Triclinic Na2TlInBr4 from first principles

Na2TlInBr4 was modelled from Na2TlInBr4 (P2/m) by rearranging the Na and Tl atoms into a pattern of space group P-1.

PBEsol: plane-wave DFT (VASP), gave the structure
HSE06: hybrid DFT (VASP), at the PBEsol geometry
PET-MAD-S 1.6: machine-learned potential, relaxed for itself

Computing times, on virtual CPUs of a shared Intel Xeon server
Method | k-points | One run
PBEsol (VASP) | 4×4×4 | 2.7 min on 12 CPUs
r2SCAN (VASP) | 4×4×4 | 6.2 min on 8 CPUs
HSE06 (VASP) | 2×2×2 | 3.4 min on 16 CPUs
PET-MAD-S 1.6 | n/a | under 1 s on 1 CPU
One run is the wall time to compute the 16-atom cell from scratch, at fixed geometry with those k-points, plus any analysis of its bands, orbitals and charges, which differs between methods.

Spin-orbit coupling is left out of the properties listed below, though the crystal holds Tl. The formation energy's elemental references include the Br2 molecule.

The crystal is triclinic (P-1). Its primitive cell in POSCAR format:
Na2TlInBr4
1.0
-7.7572 4.4763 -0.0041
-7.715 -4.4035 -0.0303
5.1717 -0.002 7.2224
Na Tl Br In
4 2 8 2
Direct
0 0 0
0 0.5 0
0.5 0 0.5
0 0.5 0.5
0.5 0.5 0
0.5 0 0
0.2382 0.2592 0.7382
0.7679 0.7491 0.749
0.7618 0.7408 0.2618
0.2321 0.2509 0.251
0.239 0.761 0.2416
0.7732 0.2495 0.252
0.2268 0.7505 0.748
0.761 0.239 0.7584
0 0 0.5
0.5 0.5 0.5

At 0 K, PET-MAD-S 1.6 finds a vibration that is very soft or unstable. In PBEsol another ordering, of space group P2/m, lies 12 meV/atom lower.

Property | PBEsol | HSE06 | PET-MAD-S 1.6
Band gap (eV) | 1.10 | 1.75 | n/a
Formation energy (eV/atom) | −1.206 | n/a | −1.389
Volume per atom (Å³) | 30.96 | n/a | 31.95
Bulk modulus (GPa) | n/a | n/a | 20

In PBEsol the gap is direct in this ordered cell; the valence edge is mainly Br p and In s; the conduction edge is mainly In p and Tl p.